Crystal record: Mg2CoTa2O8 (C2/c)

The starting structure is that of Mg2MnNb2O8 (C2/c), with Mn replaced by Co, and Nb replaced by Ta.

VASP relaxed the atoms and the lattice in PBE+U, with PBE PAW potentials (O, Mg, Co, Ta_pv), a 520 eV cutoff, Gaussian smearing of 0.05 eV, U = 3.32 eV on Co d and 4×4×5 k-points along the computed cell's own vectors. r2SCAN was run once at that geometry, with no U, from the same starting spins. The spins are collinear and spin–orbit coupling is left out, so no moment has an orbital part. An atom's moment is the part within a sphere round it, so the atoms' moments needn't add up to the cell's. In a test, such moments on V to Ni lay typically 0.2 to 0.4 μB from measured ordered moments. In a test, a search of spin orders like the one below ended with antiparallel spins for three in four known antiferromagnets, and with parallel ones for seven in eight ferromagnets.

Computing times, on virtual CPUs of a shared server
Method | k-points | Work | Runs | Total CPU time
PBE+U (VASP) | 4×4×5 | 1 cell of 26 atoms, relaxed | 3 | 3.2 h
r2SCAN (VASP) | 4×4×5 | 1 cell of 26 atoms, fixed geometry | 1 | 2.1 h
A total includes any relaxation, mostly from another method's geometry, and further runs for band edges, spin states, other properties or references, whose cells and meshes can differ.

The PBE+U formation energy is against the pure elements, each relaxed by the same method but with no U on Co. It includes the fitted corrections of Wang et al. (2021) that the Materials Project uses: −0.687 eV for each O and −1.638 eV for each Co. In a test on known compounds, such values lay typically 0.05 eV per atom from measured enthalpies, and over 0.18 in one case of ten. It doesn't show whether the crystal is stable against other compounds.

Property | Method and value
Net spin moment of the 26-atom cell | PBE+U gives 6.00 μB, r2SCAN gives 6.00 μB
Formation energy | PBE+U gives −2.981 eV/atom
Volume | PBE+U gives 11.42 Å³ per atom

In PBE+U the state given has parallel spins, and a gap at the computed k-points. Its spins started with sizes of 4 μB on Co. The crystal was first relaxed from a start with parallel spins, and one other pattern of signs was then tried at that geometry. The first state is the one given. The other had antiparallel spins that cancel, and lay 46 meV per atom of Co above it. An order that wasn't tried may lie lower. The relaxation kept the symmetry of the atoms and their starting spins. Any distortions of under 0.02 Å were then averaged out.

The crystal is monoclinic, C2/c (No. 15), with a = 19.054 Å, b = 5.997 Å, c = 5.195 Å, β = 90.2°. These and the sites are of the conventional cell, and the computed one has 26 atoms.

Element | Site | Position | Spin moment in PBE+U (μB) | Spin moment in r2SCAN (μB)
O | 8f | 0.0710, 0.1119, 0.5803 | 0.02 | 0.02
O | 8f | 0.0581, 0.3733, 0.0880 | 0.04 | 0.06
O | 8f | 0.3138, 0.3965, 0.0441 | 0.00 | 0.00
O | 8f | 0.1911, 0.3544, 0.3809 | 0.00 | 0.00
Mg | 8f | 0.2725, 0.1430, 0.2542 | 0.00 | 0.00
Co | 4e | 0, 0.6430, 1/4 | 2.74 | 2.71
Ta | 8f | 0.1155, 0.1643, 0.2441 | 0.03 | 0.03